Relaxed structures: Au2CuSn4

Films of Au2CuSn4 with (001) faces were cut to different thicknesses. Each has the bulk's composition, and bare surfaces. Indices refer to the conventional cell of the ordered crystal (C2/m). The in-plane lattice was held at the bulk's, and all atoms relaxed.

The (001) surface of Au2CuSn4 (C2/m), 5.9 Å film, relaxed in r2SCAN:
7
Lattice="6.7258 -0.0018 0 -1.3035 3.9811 0 0 0 16.3735" pbc="T T F"
Sn 1.998 0.654 6.591
Au -0.517 2.035 6.814
Sn 3.879 3.474 6.764
Cu 1.698 2.76 8.187
Sn -0.484 2.046 9.61
Au 3.912 3.485 9.559
Sn 2.701 0.884 9.782

The (001) surface of Au2CuSn4 (C2/m), 5.9 Å film, relaxed in PBEsol:
7
Lattice="6.6758 -0.0031 0 -1.2946 3.9539 0 0 0 16.3735" pbc="T T F"
Sn 1.98 0.648 6.59
Au -0.508 2.023 6.816
Sn 3.848 3.449 6.771
Cu 1.685 2.74 8.187
Sn -0.479 2.032 9.603
Au 3.877 3.458 9.558
Sn 2.684 0.879 9.783

The (001) surface of Au2CuSn4 (C2/m), 11.7 Å film, relaxed in r2SCAN:
14
Lattice="6.7258 -0.0018 0 -1.3035 3.9811 0 0 0 22.2309" pbc="T T F"
Sn 2.003 0.656 6.492
Au -0.485 2.045 6.767
Sn 3.908 3.484 6.811
Cu 1.701 2.761 8.177
Sn -0.477 2.048 9.602
Au 3.912 3.485 9.626
Sn 2.717 0.89 9.778
Sn 3.68 3.409 12.453
Au 2.484 0.813 12.605
Sn 0.147 2.252 12.629
Cu 4.695 1.537 14.054
Sn 2.488 0.815 15.42
Au 0.156 2.255 15.464
Sn 4.393 3.642 15.739

The (001) surface of Au2CuSn4 (C2/m), 11.7 Å film, relaxed in PBEsol:
14
Lattice="6.6758 -0.0031 0 -1.2946 3.9539 0 0 0 22.2309" pbc="T T F"
Sn 2.008 0.658 6.515
Au -0.459 2.039 6.783
Sn 3.892 3.463 6.819
Cu 1.702 2.746 8.197
Sn -0.463 2.037 9.608
Au 3.885 3.461 9.62
Sn 2.694 0.882 9.812
Sn 3.654 3.385 12.419
Au 2.463 0.806 12.611
Sn 0.136 2.233 12.623
Cu 4.646 1.521 14.034
Sn 2.456 0.804 15.412
Au 0.131 2.232 15.448
Sn 4.34 3.61 15.716

The (001) surface of Au2CuSn4 (C2/m), 17.6 Å film, relaxed in r2SCAN:
21
Lattice="6.7258 -0.0018 0 -1.3035 3.9811 0 0 0 28.0883" pbc="T T F"
Sn 2.031 0.665 6.462
Au -0.454 2.055 6.786
Sn 3.92 3.487 6.766
Cu 1.727 2.769 8.178
Sn -0.437 2.061 9.635
Au 3.954 3.498 9.573
Sn 2.757 0.903 9.761
Sn 3.758 3.434 12.358
Au 2.562 0.839 12.561
Sn 0.217 2.275 12.693
Cu 4.699 1.538 14.044
Sn 2.455 0.804 15.395
Au 0.11 2.24 15.527
Sn 4.336 3.624 15.73
Sn -0.085 2.176 18.327
Sn 3.109 1.018 18.453
Au 4.141 3.56 18.515
Cu 0.945 0.309 19.91
Au 3.126 1.024 21.302
Sn 4.174 3.571 21.323
Sn 0.641 2.414 21.627

The (001) surface of Au2CuSn4 (C2/m), 17.6 Å film, relaxed in PBEsol:
21
Lattice="6.6758 -0.0031 0 -1.2946 3.9539 0 0 0 28.0883" pbc="T T F"
Sn 2.005 0.656 6.504
Au -0.455 2.04 6.833
Sn 3.881 3.459 6.775
Cu 1.714 2.75 8.209
Au 3.918 3.472 9.575
Sn -0.43 2.048 9.666
Sn 2.727 0.893 9.801
Sn 3.754 3.418 12.347
Au 2.557 0.837 12.573
Sn 0.218 2.26 12.697
Cu 4.664 1.527 14.044
Sn 2.433 0.797 15.391
Au 0.094 2.22 15.515
Sn 4.279 3.59 15.741
Sn -0.076 2.164 18.287
Sn 3.081 1.009 18.422
Au 4.115 3.536 18.513
Cu 0.937 0.307 19.879
Au 3.106 1.017 21.256
Sn 4.152 3.548 21.313
Sn 0.646 2.401 21.584
